Relaxed structures: WMo5N3

One point defect at a time was put into WMo5N3: N vacancy (site 1 of 3); W vacancy. The perfect cell has 36 atoms. Its lattice was held, and the atoms relaxed.

A neutral N vacancy (site 1 of 3) in WMo5N3 (P3m1), 36-atom cell, relaxed in r2SCAN:
{"group": "P3m1", "cell": {"a": 5.758, "c": 15.008}, "sites": [["Mo", "1a", 0, 0, 0.2407], ["Mo", "1a", 0, 0, 0.7578], ["Mo", "1b", "1/3", "2/3", 0.9099], ["Mo", "1c", "2/3", "1/3", 0.0898], ["Mo", "1c", "2/3", "1/3", 0.577], ["Mo", "3d", 0.0025, 0.5013, 0.2393], ["Mo", "3d", 0.1617, 0.3234, 0.0849], ["Mo", "3d", 0.1668, 0.3337, 0.5778], ["Mo", "3d", 0.3238, 0.1619, 0.9146], ["Mo", "3d", 0.5012, 0.0024, 0.7594], ["N", "1b", "1/3", "2/3", 0.6693], ["N", "1c", "2/3", "1/3", 0.3317], ["N", "3d", 0.1671, 0.3342, 0.3337], ["N", "3d", 0.3345, 0.1672, 0.6672], ["N", "3d", 0.5001, 0.0002, 0.9996], ["W", "1b", "1/3", "2/3", 0.4242], ["W", "3d", 0.3336, 0.1668, 0.4236]]}

A neutral N vacancy (site 1 of 3) in WMo5N3 (P3m1), 36-atom cell, relaxed in PBEsol:
{"group": "P3m1", "cell": {"a": 5.745, "c": 14.825}, "sites": [["Mo", "1a", 0, 0, 0.2412], ["Mo", "1a", 0, 0, 0.7574], ["Mo", "1b", "1/3", "2/3", 0.9109], ["Mo", "1c", "2/3", "1/3", 0.0887], ["Mo", "1c", "2/3", "1/3", 0.5776], ["Mo", "3d", 0.0024, 0.5012, 0.2399], ["Mo", "3d", 0.1625, 0.325, 0.0847], ["Mo", "3d", 0.1668, 0.3336, 0.5784], ["Mo", "3d", 0.3251, 0.1625, 0.9147], ["Mo", "3d", 0.5012, 0.0024, 0.7589], ["N", "1b", "1/3", "2/3", 0.6693], ["N", "1c", "2/3", "1/3", 0.3313], ["N", "3d", 0.1672, 0.3343, 0.333], ["N", "3d", 0.3346, 0.1673, 0.6676], ["N", "3d", 0.5001, 0.0001, 0.9996], ["W", "1b", "1/3", "2/3", 0.4239], ["W", "3d", 0.3335, 0.1668, 0.4233]]}

A neutral W vacancy in WMo5N3 (P3m1), 36-atom cell, relaxed in r2SCAN:
{"group": "P3m1", "cell": {"a": 5.758, "c": 15.008}, "sites": [["Mo", "1a", 0, 0, 0.2436], ["Mo", "1a", 0, 0, 0.7549], ["Mo", "1b", "1/3", "2/3", 0.9095], ["Mo", "1c", "2/3", "1/3", 0.0922], ["Mo", "1c", "2/3", "1/3", 0.5702], ["Mo", "3d", 0.0003, 0.5001, 0.7568], ["Mo", "3d", 0.0049, 0.5025, 0.2466], ["Mo", "3d", 0.1669, 0.3338, 0.5751], ["Mo", "3d", 0.1679, 0.3358, 0.0914], ["Mo", "3d", 0.3324, 0.1662, 0.9098], ["N", "1a", 0, 0, 0.0004], ["N", "1b", "1/3", "2/3", 0.6696], ["N", "1c", "2/3", "1/3", 0.3367], ["N", "3d", 0.1652, 0.3303, 0.3328], ["N", "3d", 0.3347, 0.1674, 0.6646], ["N", "3d", 0.5003, 0.0007, 0.0007], ["W", "3d", 0.3162, 0.1581, 0.4218]]}

A neutral W vacancy in WMo5N3 (P3m1), 36-atom cell, relaxed in PBEsol:
{"group": "P3m1", "cell": {"a": 5.745, "c": 14.825}, "sites": [["Mo", "1a", 0, 0, 0.9102], ["Mo", "1b", "1/3", "2/3", 0.0918], ["Mo", "1b", "1/3", "2/3", 0.571], ["Mo", "1c", "2/3", "1/3", 0.2451], ["Mo", "1c", "2/3", "1/3", 0.7543], ["Mo", "3d", 0.1641, 0.3283, 0.2468], ["Mo", "3d", 0.1665, 0.333, 0.7563], ["Mo", "3d", 0.3312, 0.1656, 0.0909], ["Mo", "3d", 0.3342, 0.1671, 0.576], ["Mo", "3d", 0.5005, 0.0009, 0.9101], ["N", "1a", 0, 0, 0.6686], ["N", "1b", "1/3", "2/3", 0.3358], ["N", "1c", "2/3", "1/3", 0.0003], ["N", "3d", 0.0025, 0.5012, 0.6647], ["N", "3d", 0.1672, 0.3344, 0.0007], ["N", "3d", 0.3336, 0.1668, 0.333], ["W", "3d", 0.5075, 0.015, 0.421]]}
